Relaxed structures: Y2MgZn23

A second Mg atom was put on Zn sites at different distances from the first, in Mg-doped YZn12. All runs used one cell of 26 atoms, in which the atoms and the lattice relaxed.

Y2MgZn23 (Cm), relaxed in r2SCAN:
{"group": "Cm", "cell": {"a": 10.172, "b": 8.843, "c": 10.155, "beta": 119.12}, "sites": [["Mg", "2a", 0.3594, 0, 0.1404], ["Y", "2a", 0.0038, 0.5, 0.5051], ["Y", "2a", 0.4942, 0.5, 0.9968], ["Zn", "2a", 0.1367, 0.5, 0.8573], ["Zn", "2a", 0.1492, 0, 0.355], ["Zn", "2a", 0.1707, 0, 0.8172], ["Zn", "2a", 0.1832, 0.5, 0.3291], ["Zn", "2a", 0.3186, 0, 0.6733], ["Zn", "2a", 0.3276, 0.5, 0.183], ["Zn", "2a", 0.3595, 0.5, 0.6412], ["Zn", "4b", 0.002, 0.2442, 0.2513], ["Zn", "4b", 0.0051, 0.1443, 0.5055], ["Zn", "4b", 0.2482, 0.2571, 0.9995], ["Zn", "4b", 0.2489, 0.2826, 0.7495], ["Zn", "4b", 0.2503, 0.2496, 0.5005], ["Zn", "4b", 0.2513, 0.2268, 0.2508], ["Zn", "4b", 0.4942, 0.1454, 0.9937], ["Zn", "4b", 0.4985, 0.249, 0.7501]]}

Y2MgZn23 (Cm), relaxed in PBEsol:
{"group": "Cm", "cell": {"a": 10.117, "b": 8.794, "c": 10.095, "beta": 119.12}, "sites": [["Mg", "2a", 0.3588, 0, 0.1413], ["Y", "2a", 0.0038, 0.5, 0.5053], ["Y", "2a", 0.4941, 0.5, 0.9967], ["Zn", "2a", 0.1373, 0.5, 0.8565], ["Zn", "2a", 0.15, 0, 0.3544], ["Zn", "2a", 0.1706, 0, 0.8176], ["Zn", "2a", 0.1822, 0.5, 0.3292], ["Zn", "2a", 0.3198, 0, 0.674], ["Zn", "2a", 0.3263, 0.5, 0.1813], ["Zn", "2a", 0.3589, 0.5, 0.6414], ["Zn", "4b", 0.0017, 0.2437, 0.2512], ["Zn", "4b", 0.0044, 0.1447, 0.5048], ["Zn", "4b", 0.2486, 0.2569, 0.9994], ["Zn", "4b", 0.2489, 0.2834, 0.7495], ["Zn", "4b", 0.2502, 0.2493, 0.5006], ["Zn", "4b", 0.2511, 0.2266, 0.2507], ["Zn", "4b", 0.4955, 0.146, 0.9949], ["Zn", "4b", 0.4986, 0.2493, 0.7502]]}

Y2MgZn23 (Cm), relaxed in r2SCAN+rVV10:
{"group": "Cm", "cell": {"a": 10.127, "b": 8.806, "c": 10.108, "beta": 119.2}, "sites": [["Mg", "2a", 0.3591, 0, 0.1404], ["Y", "2a", 0.0036, 0.5, 0.5049], ["Y", "2a", 0.4943, 0.5, 0.9969], ["Zn", "2a", 0.1368, 0.5, 0.8572], ["Zn", "2a", 0.149, 0, 0.3552], ["Zn", "2a", 0.1706, 0, 0.8169], ["Zn", "2a", 0.1829, 0.5, 0.3289], ["Zn", "2a", 0.3191, 0, 0.6737], ["Zn", "2a", 0.3276, 0.5, 0.183], ["Zn", "2a", 0.3593, 0.5, 0.6411], ["Zn", "4b", 0.002, 0.2444, 0.2513], ["Zn", "4b", 0.0047, 0.1443, 0.5051], ["Zn", "4b", 0.2484, 0.2571, 0.9995], ["Zn", "4b", 0.2489, 0.2826, 0.7495], ["Zn", "4b", 0.2504, 0.2495, 0.5006], ["Zn", "4b", 0.2512, 0.2266, 0.2507], ["Zn", "4b", 0.4947, 0.1454, 0.9941], ["Zn", "4b", 0.4986, 0.2492, 0.7502]]}

YMgZn11 (P1), close pair, relaxed in r2SCAN:
26
Lattice="4.3642 4.3967 -2.6347 -4.4009 4.4426 2.6507 4.3558 4.4156 7.9221" pbc="T T T"
Mg 2.513 4.371 0.053
Mg 2.331 6.852 1.344
Zn 6.411 6.651 1.369
Zn -1.15 4.435 2.199
Zn 0.057 2.046 2.419
Zn -0.008 6.809 2.642
Zn 1.325 4.431 2.681
Y 4.351 4.403 2.782
Zn 1.632 8.878 2.846
Zn 4.348 7.607 3.074
Zn -2.117 6.399 3.932
Zn 2.101 6.624 4.042
Zn 2.357 4.413 5.312
Zn 4.324 6.275 5.349
Zn 5.608 8.804 5.301
Zn 3.02 8.859 5.294
Zn -0.091 5.719 5.467
Zn 2.129 6.618 6.617
Zn 2.155 11.041 6.633
Zn 4.354 7.528 7.777
Zn 4.354 10.128 7.829
Zn -0.076 6.946 7.918
Zn 1.865 8.837 7.858
Zn 2.146 6.627 9.182
Zn 2.172 11.035 9.2
Y -0.02 8.861 10.484

YMgZn11 (P1), close pair, relaxed in PBEsol:
26
Lattice="4.3378 4.3695 -2.6143 -4.3803 4.4214 2.6305 4.3379 4.3888 7.8756" pbc="T T T"
Mg 2.502 4.345 0.084
Mg 2.318 6.836 1.336
Zn 6.388 6.605 1.359
Zn -1.144 4.414 2.169
Zn 0.055 2.044 2.398
Zn -0.011 6.773 2.63
Zn 1.315 4.412 2.713
Y 4.331 4.377 2.779
Zn 1.576 8.828 2.843
Zn 4.339 7.559 3.037
Zn -2.117 6.329 3.89
Zn 2.101 6.598 4.019
Zn 2.365 4.387 5.283
Zn 4.307 6.234 5.318
Zn 3.004 8.809 5.262
Zn 5.585 8.751 5.271
Zn -0.087 5.692 5.397
Zn 2.119 6.58 6.577
Zn 2.145 10.976 6.592
Zn 4.334 7.482 7.73
Zn 1.84 8.786 7.812
Zn 4.332 10.076 7.788
Zn -0.073 6.905 7.863
Zn 2.135 6.58 9.127
Zn 2.162 10.984 9.142
Y -0.024 8.813 10.417

YMgZn11 (P1), close pair, relaxed in r2SCAN+rVV10:
26
Lattice="4.3505 4.3821 -2.6177 -4.3838 4.4241 2.6327 4.3421 4.3999 7.8692" pbc="T T T"
Mg 2.502 4.357 0.049
Mg 2.304 6.814 1.333
Zn 6.407 6.624 1.356
Zn -1.156 4.419 2.212
Zn 0.052 2.035 2.427
Zn -0.011 6.786 2.636
Zn 1.315 4.412 2.67
Y 4.34 4.387 2.755
Zn 1.641 8.844 2.819
Zn 4.341 7.574 3.016
Zn -2.122 6.391 3.91
Zn 2.103 6.603 4.013
Zn 2.361 4.397 5.274
Zn 4.315 6.259 5.306
Zn 3.019 8.825 5.262
Zn 5.593 8.774 5.256
Zn -0.083 5.695 5.412
Zn 2.127 6.594 6.571
Zn 2.151 11.001 6.587
Zn 4.34 7.502 7.734
Zn 1.862 8.805 7.807
Zn 4.338 10.09 7.783
Zn -0.069 6.917 7.864
Zn 2.143 6.604 9.12
Zn 2.166 10.994 9.141
Y -0.018 8.828 10.416

YMgZn11 (C2/m), middle pair, relaxed in r2SCAN:
{"group": "C2/m", "cell": {"a": 10.2, "b": 8.933, "c": 10.161, "beta": 118.69}, "sites": [["Mg", "4i", 0.1007, 0, 0.8921], ["Y", "4i", 0.2388, 0.5, 0.7408], ["Zn", "4e", 0.25, 0.25, 0], ["Zn", "4f", 0.25, 0.25, 0.5], ["Zn", "4g", 0, 0.2344, 0], ["Zn", "4h", 0, 0.2842, 0.5], ["Zn", "4i", 0.0743, 0.5, 0.9287], ["Zn", "4i", 0.077, 0, 0.4302], ["Zn", "4i", 0.1131, 0.5, 0.3915], ["Zn", "8j", 0.0027, 0.2575, 0.251], ["Zn", "8j", 0.2378, 0.1444, 0.7386]]}

YMgZn11 (C2/m), middle pair, relaxed in PBEsol:
{"group": "C2/m", "cell": {"a": 10.142, "b": 8.887, "c": 10.102, "beta": 118.73}, "sites": [["Mg", "4i", 0.1004, 0, 0.8929], ["Y", "4i", 0.2388, 0.5, 0.7404], ["Zn", "4e", 0.25, 0.25, 0], ["Zn", "4f", 0.25, 0.25, 0.5], ["Zn", "4g", 0, 0.2344, 0], ["Zn", "4h", 0, 0.2844, 0.5], ["Zn", "4i", 0.0735, 0.5, 0.9271], ["Zn", "4i", 0.0775, 0, 0.4304], ["Zn", "4i", 0.1123, 0.5, 0.3923], ["Zn", "8j", 0.002, 0.257, 0.2512], ["Zn", "8j", 0.2402, 0.1449, 0.7408]]}

YMgZn11 (C2/m), middle pair, relaxed in r2SCAN+rVV10:
{"group": "C2/m", "cell": {"a": 10.156, "b": 8.896, "c": 10.117, "beta": 118.79}, "sites": [["Mg", "4i", 0.1009, 0, 0.8921], ["Y", "4i", 0.2392, 0.5, 0.741], ["Zn", "4e", 0.25, 0.25, 0], ["Zn", "4f", 0.25, 0.25, 0.5], ["Zn", "4g", 0, 0.2341, 0], ["Zn", "4h", 0, 0.284, 0.5], ["Zn", "4i", 0.0738, 0.5, 0.9282], ["Zn", "4i", 0.0773, 0, 0.4307], ["Zn", "4i", 0.1129, 0.5, 0.3917], ["Zn", "8j", 0.0024, 0.2572, 0.251], ["Zn", "8j", 0.2389, 0.1444, 0.7395]]}

YMgZn11 (P1), far pair, relaxed in r2SCAN:
26
Lattice="4.4259 4.4285 -2.6018 -4.4329 4.4275 2.5884 4.4055 4.4124 7.7451" pbc="T T T"
Mg 2.454 4.408 -0.03
Zn 4.406 6.396 -0.008
Y 0.018 8.835 -0.013
Zn -0.025 3.131 0.05
Zn -2.128 6.543 1.29
Zn 2.195 6.665 1.303
Zn 1.277 4.406 2.617
Zn -0.012 6.854 2.594
Zn 4.424 7.566 2.557
Zn 1.82 8.85 2.59
Zn -1.281 4.398 2.68
Zn -2.233 6.577 3.891
Zn 2.154 6.64 3.862
Zn 2.195 11.056 3.862
Zn 3.121 8.873 5.085
Zn 5.703 8.879 5.073
Zn 2.442 4.426 5.162
Zn -0.032 5.7 5.217
Mg 4.428 6.393 5.166
Y -0.008 8.837 5.159
Zn 2.266 11.053 6.431
Zn 2.153 6.645 6.451
Zn 4.417 10.117 7.647
Zn -0.018 7.015 7.732
Zn 1.969 8.84 7.705
Zn 2.186 6.677 9.031

YMgZn11 (P1), far pair, relaxed in PBEsol:
26
Lattice="4.4028 4.4045 -2.5863 -4.4093 4.4037 2.5742 4.3822 4.39 7.7007" pbc="T T T"
Zn -0.022 3.107 0.048
Mg 2.455 4.386 -0.025
Zn 4.386 6.36 -0.007
Y 0.019 8.787 -0.012
Zn -2.12 6.513 1.282
Zn 2.185 6.635 1.293
Zn 4.399 7.52 2.54
Zn -1.276 4.375 2.645
Zn 1.279 4.384 2.599
Zn -0.01 6.821 2.579
Zn 1.799 8.803 2.577
Zn 2.144 6.607 3.841
Zn 2.187 10.994 3.841
Zn -2.221 6.537 3.867
Zn 2.425 4.402 5.131
Mg 4.402 6.347 5.137
Y -0.006 8.788 5.131
Zn 3.101 8.824 5.07
Zn 5.677 8.829 5.055
Zn -0.035 5.672 5.182
Zn 2.137 6.607 6.414
Zn 2.255 10.998 6.398
Zn 4.397 10.069 7.616
Zn -0.019 6.994 7.689
Zn 1.956 8.794 7.66
Zn 2.171 6.641 8.98

YMgZn11 (P1), far pair, relaxed in r2SCAN+rVV10:
26
Lattice="4.408 4.4106 -2.5871 -4.4149 4.4098 2.5745 4.3892 4.3955 7.7051" pbc="T T T"
Mg 2.448 4.391 -0.028
Zn 4.39 6.371 -0.008
Y 0.018 8.8 -0.013
Zn -0.023 3.118 0.051
Zn -2.123 6.521 1.283
Zn 2.187 6.64 1.295
Zn 4.406 7.536 2.541
Zn 1.273 4.389 2.604
Zn -0.011 6.826 2.58
Zn 1.813 8.815 2.576
Zn -1.276 4.381 2.658
Zn 2.147 6.614 3.843
Zn 2.187 11.011 3.843
Zn -2.222 6.551 3.871
Zn 5.681 8.843 5.049
Zn 2.432 4.408 5.134
Mg 4.41 6.365 5.139
Y -0.006 8.801 5.133
Zn 3.11 8.837 5.063
Zn -0.032 5.677 5.191
Zn 2.146 6.619 6.417
Zn 2.258 11.009 6.399
Zn 4.401 10.078 7.614
Zn -0.017 6.986 7.691
Zn 1.963 8.805 7.668
Zn 2.177 6.649 8.984

YZn12 (Cm), relaxed in r2SCAN:
{"group": "Cm", "cell": {"a": 10.12, "b": 8.764, "c": 5.118, "beta": 120.22}, "sites": [["Y", "2a", 0, 0, 0.9999], ["Zn", "2a", 0.1453, 0.5, 0.6452], ["Zn", "2a", 0.2189, 0, 0.7196], ["Zn", "2a", 0.2811, 0.5, 0.281], ["Zn", "2a", 0.3548, 0, 0.3533], ["Zn", "4b", 0, 0.2184, 0.4994], ["Zn", "4b", 0.2497, 0.2502, 0.9997], ["Zn", "4b", 0.2503, 0.2498, 0.5004], ["Zn", "4b", 0.5, 0.145, 0.0009]]}

YZn12 (Cm), relaxed in PBEsol:
{"group": "Cm", "cell": {"a": 10.063, "b": 8.714, "c": 5.093, "beta": 120.2}, "sites": [["Y", "2a", 0, 0, 0], ["Zn", "2a", 0.1458, 0.5, 0.6469], ["Zn", "2a", 0.2179, 0, 0.7182], ["Zn", "2a", 0.2821, 0.5, 0.2817], ["Zn", "2a", 0.3542, 0, 0.3533], ["Zn", "4b", 0, 0.3544, 0.9999], ["Zn", "4b", 0.25, 0.25, 0.4999], ["Zn", "4b", 0.25, 0.25, 0], ["Zn", "4b", 0.5, 0.2826, 0.5001]]}

YZn12 (Cm), relaxed in r2SCAN+rVV10:
{"group": "Cm", "cell": {"a": 10.075, "b": 8.728, "c": 5.089, "beta": 120.17}, "sites": [["Y", "2a", 0.5, 0.5, 0.9999], ["Zn", "2a", 0.1452, 0.5, 0.6465], ["Zn", "2a", 0.2187, 0, 0.7188], ["Zn", "2a", 0.2813, 0.5, 0.2807], ["Zn", "2a", 0.3548, 0, 0.3538], ["Zn", "4b", 0, 0.2182, 0.4997], ["Zn", "4b", 0.2498, 0.2499, 0], ["Zn", "4b", 0.2502, 0.2501, 0.5003], ["Zn", "4b", 0.5, 0.145, 0.0003]]}
